Relaxed structures: InSbSe3

Sheets with different numbers of (0001) layers were taken from layered InSbSe3, stacked as in the bulk. Indices refer to the conventional cell of the ordered crystal (P3m1). Each sheet stands free in vacuum, and its atoms and in-plane lattice relaxed.

InSbSe3 (P3m1), relaxed in HSE06+D3 (VASP):
{"group": "P3m1", "cell": {"a": 3.988, "c": 9.661}, "sites": [["In", "1b", "1/3", "2/3", 0.8066], ["Sb", "1c", "2/3", "1/3", 0.1871], ["Se", "1a", 0, 0, 0.9917], ["Se", "1b", "1/3", "2/3", 0.3438], ["Se", "1c", "2/3", "1/3", 0.6707]]}

InSbSe3 (P3m1), relaxed in r2SCAN+D3(BJ)-ATM (our DFT code):
{"group": "P3m1", "cell": {"a": 4.003, "c": 9.596}, "sites": [["In", "1b", "1/3", "2/3", 0.8048], ["Sb", "1c", "2/3", "1/3", 0.1896], ["Se", "1a", 0, 0, 0.9903], ["Se", "1b", "1/3", "2/3", 0.3487], ["Se", "1c", "2/3", "1/3", 0.6665]]}

A sheet of InSbSe3 (P3m1), 1 layer, relaxed in HSE06+D3 (VASP):
5
Lattice="3.9894 0 0 -1.9947 3.4549 0 0 0 19.692" pbc="T T F"
Se 1.995 1.152 6.59
In 0 2.303 7.89
Se 0 0 9.71
Sb 1.995 1.152 11.581
Se 0 2.303 13.104

A sheet of InSbSe3 (P3m1), 1 layer, relaxed in rVV10 (our DFT code):
5
Lattice="4.0784 0 0 -2.0392 3.532 0 0 0 19.692" pbc="T T F"
Se 2.039 1.177 6.498
In 0 2.355 7.843
Se 0 0 9.7
Sb 2.039 1.177 11.634
Se 0 2.355 13.2

A sheet of InSbSe3 (P3m1), 1 layer, relaxed in r2SCAN+D3(BJ) (our DFT code):
5
Lattice="3.9973 0 0 -1.9987 3.4618 0 0 0 19.692" pbc="T T F"
Se 1.999 1.154 6.573
In 0 2.308 7.885
Se 0 0 9.698
Sb 1.999 1.154 11.59
Se 0 2.308 13.129

A sheet of InSbSe3 (P3m1), 1 layer, relaxed in r2SCAN+D3(BJ)-ATM (our DFT code):
5
Lattice="4.0008 0 0 -2.0004 3.4648 0 0 0 19.692" pbc="T T F"
Se 2 1.155 6.575
In 0 2.31 7.885
Se 0 0 9.699
Sb 2 1.155 11.589
Se 0 2.31 13.126

A sheet of InSbSe3 (P3m1), 2 layers, relaxed in HSE06+D3 (VASP):
10
Lattice="3.9902 0 0 -1.9951 3.4556 0 0 0 29.2595" pbc="T T F"
Se 1.995 1.152 6.529
In 0 2.304 7.828
Se 0 0 9.647
Sb 1.995 1.152 11.515
Se 0 2.304 13.034
Se 1.995 1.152 16.227
In 0 2.304 17.526
Se 0 0 19.34
Sb 1.995 1.152 21.21
Se 0 2.304 22.732

A sheet of InSbSe3 (P3m1), 2 layers, relaxed in rVV10 (our DFT code):
10
Lattice="4.0851 0 0 -2.0426 3.5378 0 0 0 29.2595" pbc="T T F"
Se 2.043 1.179 6.495
In 0 2.359 7.837
Se 0 0 9.692
Sb 2.043 1.179 11.623
Se 0 2.359 13.189
Se 2.043 1.179 16.073
In 0 2.359 17.428
Se 0 0 19.273
Sb 2.043 1.179 21.208
Se 0 2.359 22.769

A sheet of InSbSe3 (P3m1), 2 layers, relaxed in r2SCAN+D3(BJ) (our DFT code):
10
Lattice="3.9996 0 0 -1.9998 3.4637 0 0 0 29.2595" pbc="T T F"
Se 2 1.155 6.573
In 0 2.309 7.883
Se 0 0 9.696
Sb 2 1.155 11.584
Se 0 2.309 13.119
Se 2 1.155 16.148
In 0 2.309 17.462
Se 0 0 19.267
Sb 2 1.155 21.159
Se 0 2.309 22.694

A sheet of InSbSe3 (P3m1), 2 layers, relaxed in r2SCAN+D3(BJ)-ATM (our DFT code):
10
Lattice="4.0037 0 0 -2.0018 3.4673 0 0 0 29.2595" pbc="T T F"
Se 2.002 1.156 6.553
In 0 2.312 7.861
Se 0 0 9.673
Sb 2.002 1.156 11.563
Se 0 2.312 13.097
Se 2.002 1.156 16.171
In 0 2.312 17.483
Se 0 0 19.29
Sb 2.002 1.156 21.181
Se 0 2.312 22.715

A sheet of InSbSe3 (P3m1), 3 layers, relaxed in HSE06+D3 (VASP):
15
Lattice="3.9926 0 0 -1.9963 3.4555 0 0 0 38.827" pbc="T T F"
Se 1.996 1.154 6.475
In 0 2.305 7.774
Se 0 0.003 9.592
Sb 1.996 1.153 11.46
Se 0 2.305 12.979
Se 1.996 1.138 16.165
In 0 2.289 17.464
Se 1.996 3.45 19.276
Sb 1.996 1.142 21.145
Se 0 2.297 22.663
Se 1.996 1.158 25.849
In 0 2.309 27.148
Se 0 0.013 28.961
Sb 1.996 1.161 30.833
Se 0 2.316 32.355

A sheet of InSbSe3 (P3m1), 3 layers, relaxed in rVV10 (our DFT code):
15
Lattice="4.0871 0 0 -2.0436 3.5397 0 0 0 38.827" pbc="T T F"
Se 2.044 1.184 6.485
In 0 2.364 7.826
Se 0 0.004 9.681
Sb 2.044 1.184 11.611
Se 0 2.363 13.176
Se 2.044 1.181 16.068
In 0 2.361 17.421
Se 0 0.001 19.264
Sb 2.044 1.181 21.199
Se 0 2.36 22.762
Se 2.044 1.176 25.654
In 0 2.356 27.007
Se 2.044 3.536 28.851
Sb 2.044 1.176 30.786
Se 0 2.356 32.345

A sheet of InSbSe3 (P3m1), 3 layers, relaxed in r2SCAN+D3(BJ) (our DFT code):
15
Lattice="4.0003 0 0 -2.0002 3.4638 0 0 0 38.827" pbc="T T F"
Se 2 1.159 6.564
In 0 2.314 7.874
Se 0 0.004 9.686
Sb 2 1.158 11.575
Se 0 2.312 13.11
Se 2 1.145 16.146
In 0 2.3 17.46
Se 2 3.456 19.264
Sb 2 1.145 21.155
Se 0 2.301 22.688
Se 2 1.159 25.725
In 0 2.314 27.039
Se 0 0.008 28.844
Sb 2 1.161 30.736
Se 0 2.317 32.271

A sheet of InSbSe3 (P3m1), 3 layers, relaxed in r2SCAN+D3(BJ)-ATM (our DFT code):
15
Lattice="4.0046 0 0 -2.0023 3.4682 0 0 0 38.827" pbc="T T F"
Se 2.002 1.156 6.535
In 0 2.312 7.843
Se -2.002 3.468 9.655
Sb 2.002 1.156 11.544
Se 0 2.312 13.078
Se 2.002 1.155 16.146
In 0 2.311 17.458
Se 2.002 3.467 19.264
Sb 2.002 1.155 21.156
Se 0 2.311 22.688
Se 2.002 1.159 25.757
In 0 2.315 27.069
Se 0 0.003 28.875
Sb 2.002 1.159 30.767
Se 0 2.315 32.3
